Relaxed structures: BN

Films of BN with (11-20) faces were cut to different thicknesses. Each has the bulk's composition, and bare surfaces. The in-plane lattice was held at the bulk's, and all atoms relaxed.

The (11-20) surface of BN (P63mc), 5.1 Å film, relaxed in PBE (GPAW):
16
Lattice="4.2223 0 0 0 4.4222 0 0 0 16.8328" pbc="T T F"
N 2.709 0.68 6.549
N 0.597 3.742 6.549
B 4.114 0.576 6.726
B 2.003 3.847 6.726
N 0.536 1.492 7.72
B 2.099 1.494 7.687
N 2.647 2.93 7.72
B 4.21 2.928 7.687
N 2.647 0.719 9.113
B 4.21 0.717 9.145
N 0.536 3.703 9.113
B 2.099 3.705 9.145
B 2.003 1.635 10.107
B 4.114 2.787 10.107
N 0.597 1.531 10.284
N 2.709 2.891 10.284

The (11-20) surface of BN (P63mc), 7.7 Å film, relaxed in PBE (GPAW):
24
Lattice="4.2223 0 0 0 4.4222 0 0 0 19.388" pbc="T T F"
N 2.708 0.684 6.543
N 0.597 3.738 6.543
B 4.111 0.574 6.715
B 2 3.848 6.715
N 0.531 1.489 7.738
B 2.107 1.482 7.721
N 2.642 2.933 7.738
B 4.218 2.94 7.721
N 2.631 0.74 9.063
B 4.21 0.734 9.068
N 0.52 3.682 9.063
B 2.099 3.688 9.068
N 0.52 1.471 10.325
B 2.099 1.477 10.32
B 4.21 2.945 10.32
N 2.631 2.951 10.325
N 2.642 0.722 11.65
B 4.218 0.729 11.667
N 0.531 3.7 11.65
B 2.107 3.694 11.667
B 2 1.637 12.673
B 4.111 2.785 12.673
N 0.597 1.527 12.845
N 2.708 2.895 12.845

The (11-20) surface of BN (P63mc), 10.2 Å film, relaxed in PBE (GPAW):
32
Lattice="4.2223 0 0 0 4.4222 0 0 0 21.9432" pbc="T T F"
N 2.708 0.684 6.542
N 0.597 3.738 6.542
B 4.111 0.574 6.714
B 1.999 3.849 6.714
N 0.531 1.489 7.739
B 2.107 1.482 7.723
N 2.642 2.934 7.739
B 4.218 2.941 7.723
N 2.63 0.741 9.06
B 4.209 0.733 9.065
N 0.519 3.681 9.06
B 2.098 3.689 9.065
N 0.52 1.475 10.329
B 2.101 1.474 10.33
N 2.631 2.948 10.329
B 4.213 2.948 10.33
N 2.631 0.736 11.615
B 4.213 0.737 11.613
N 0.52 3.686 11.615
B 2.101 3.685 11.613
N 0.519 1.47 12.883
B 2.098 1.478 12.878
B 4.209 2.945 12.878
N 2.63 2.953 12.883
N 2.642 0.723 14.204
B 4.218 0.73 14.22
N 0.531 3.7 14.204
B 2.107 3.693 14.22
B 1.999 1.637 15.23
B 4.111 2.785 15.23
N 0.597 1.527 15.401
N 2.708 2.895 15.401

The (11-20) surface of BN (P63mc), 12.8 Å film, relaxed in PBE (GPAW):
40
Lattice="4.2223 0 0 0 4.4222 0 0 0 24.4985" pbc="T T F"
N 2.708 0.684 6.542
N 0.597 3.738 6.542
B 4.11 0.574 6.713
B 1.999 3.849 6.713
N 0.53 1.489 7.739
B 2.107 1.481 7.723
N 2.642 2.934 7.739
B 4.218 2.941 7.723
N 2.63 0.742 9.06
B 4.208 0.733 9.065
N 0.518 3.681 9.06
B 2.097 3.689 9.065
N 0.52 1.475 10.33
B 2.102 1.473 10.33
N 2.631 2.947 10.33
B 4.213 2.949 10.33
N 2.63 0.737 11.612
B 4.211 0.736 11.611
N 0.519 3.685 11.612
B 2.1 3.686 11.611
N 0.519 1.474 12.886
B 2.1 1.475 12.888
N 2.63 2.948 12.886
B 4.211 2.947 12.888
N 2.631 0.736 14.169
B 4.213 0.738 14.168
N 0.52 3.686 14.169
B 2.102 3.684 14.168
N 0.518 1.469 15.439
B 2.097 1.478 15.434
B 4.208 2.944 15.434
N 2.63 2.953 15.439
N 2.642 0.723 16.759
B 4.218 0.73 16.776
N 0.53 3.7 16.759
B 2.107 3.693 16.776
B 1.999 1.637 17.785
B 4.11 2.785 17.785
N 0.597 1.527 17.957
N 2.708 2.895 17.957
